Relaxed structures: SmLa

The crystal structure of SmLa was changed from P4/mmm to CuPt type or CsCl type. The composition was held, and the atoms and the lattice relaxed within each structure's symmetry.

SmLa (R-3m), spin-polarized, relaxed in PBEsol (VASP):
{"group": "R-3m", "cell": {"a": 3.608, "c": 17.748}, "sites": [["La", "3a", 0, 0, 0], ["Sm", "3b", 0, 0, 0.5]]}
